Relaxed structures: AlBNP

In AlBNP, a fraction x of the Al atoms was replaced by Ga. Every composition used one cell of 12 atoms with 3 of these sites, and the atoms and the lattice relaxed.

AlBNP (P-6m2), relaxed in PBEsol+D3(BJ) (GPAW):
{"group": "P-6m2", "cell": {"a": 3.154, "c": 6.233}, "sites": [["Al", "1b", 0, 0, 0.5], ["B", "1a", 0, 0, 0], ["N", "1f", "2/3", "1/3", 0.5], ["P", "1c", "1/3", "2/3", 0]]}

AlBNP (P-6m2), relaxed in r2SCAN+rVV10 (VASP):
{"group": "P-6m2", "cell": {"a": 3.152, "c": 6.896}, "sites": [["Al", "1b", 0, 0, 0.5], ["B", "1a", 0, 0, 0], ["N", "1f", "2/3", "1/3", 0.5], ["P", "1c", "1/3", "2/3", 0]]}

AlBNP (P-6m2), relaxed in LDA (CP2K):
{"group": "P-6m2", "cell": {"a": 3.132, "c": 6.614}, "sites": [["Al", "1b", 0, 0, 0.5], ["B", "1a", 0, 0, 0], ["N", "1f", "2/3", "1/3", 0.5], ["P", "1c", "1/3", "2/3", 0]]}

Al2GaB3N3P3 (P-62m), relaxed in PBEsol+D3(BJ) (GPAW):
{"group": "P-62m", "cell": {"a": 5.499, "c": 6.279}, "sites": [["Al", "2d", "1/3", "2/3", 0.5], ["B", "1a", 0, 0, 0], ["B", "2c", "1/3", "2/3", 0], ["Ga", "1b", 0, 0, 0.5], ["N", "3g", 0, 0.3432, 0.5], ["P", "3f", 0, 0.6666, 0]]}

Al2GaB3N3P3 (P-62m), relaxed in r2SCAN+rVV10 (VASP):
{"group": "P-62m", "cell": {"a": 5.483, "c": 6.899}, "sites": [["Al", "2d", "1/3", "2/3", 0.5], ["B", "1a", 0, 0, 0], ["B", "2c", "1/3", "2/3", 0], ["Ga", "1b", 0, 0, 0.5], ["N", "3g", 0, 0.3403, 0.5], ["P", "3f", 0, 0.6667, 0]]}

Al2GaB3N3P3 (P-62m), relaxed in LDA (CP2K):
{"group": "P-62m", "cell": {"a": 5.45, "c": 6.65}, "sites": [["Al", "2d", "1/3", "2/3", 0.5], ["B", "1a", 0, 0, 0], ["B", "2c", "1/3", "2/3", 0], ["Ga", "1b", 0, 0, 0.5], ["N", "3g", 0, 0.3404, 0.5], ["P", "3f", 0, 0.6667, 0]]}

AlGa2B3N3P3 (P-62m), relaxed in PBEsol+D3(BJ) (GPAW):
{"group": "P-62m", "cell": {"a": 5.536, "c": 6.324}, "sites": [["Al", "1b", 0, 0, 0.5], ["B", "1a", 0, 0, 0], ["B", "2c", "1/3", "2/3", 0], ["Ga", "2d", "1/3", "2/3", 0.5], ["N", "3g", 0, 0.3237, 0.5], ["P", "3f", 0, 0.6667, 0]]}

AlGa2B3N3P3 (P-62m), relaxed in r2SCAN+rVV10 (VASP):
{"group": "P-62m", "cell": {"a": 5.507, "c": 6.899}, "sites": [["Al", "1b", 0, 0, 0.5], ["B", "1a", 0, 0, 0], ["B", "2c", "1/3", "2/3", 0], ["Ga", "2d", "1/3", "2/3", 0.5], ["N", "3g", 0, 0.3267, 0.5], ["P", "3f", 0, 0.6666, 0]]}

AlGa2B3N3P3 (P-62m), relaxed in LDA (CP2K):
{"group": "P-62m", "cell": {"a": 5.475, "c": 6.68}, "sites": [["Al", "1b", 0, 0, 0.5], ["B", "1a", 0, 0, 0], ["B", "2c", "1/3", "2/3", 0], ["Ga", "2d", "1/3", "2/3", 0.5], ["N", "3g", 0, 0.3265, 0.5], ["P", "3f", 0, 0.6666, 0]]}

GaBNP (P-6m2), relaxed in PBEsol+D3(BJ) (GPAW):
{"group": "P-6m2", "cell": {"a": 3.22, "c": 6.372}, "sites": [["B", "1a", 0, 0, 0], ["Ga", "1b", 0, 0, 0.5], ["N", "1f", "2/3", "1/3", 0.5], ["P", "1c", "1/3", "2/3", 0]]}

GaBNP (P-6m2), relaxed in r2SCAN+rVV10 (VASP):
{"group": "P-6m2", "cell": {"a": 3.193, "c": 6.898}, "sites": [["B", "1a", 0, 0, 0], ["Ga", "1b", 0, 0, 0.5], ["N", "1f", "2/3", "1/3", 0.5], ["P", "1c", "1/3", "2/3", 0]]}

GaBNP (P-6m2), relaxed in LDA (CP2K):
{"group": "P-6m2", "cell": {"a": 3.176, "c": 6.706}, "sites": [["B", "1a", 0, 0, 0], ["Ga", "1b", 0, 0, 0.5], ["N", "1f", "2/3", "1/3", 0.5], ["P", "1c", "1/3", "2/3", 0]]}
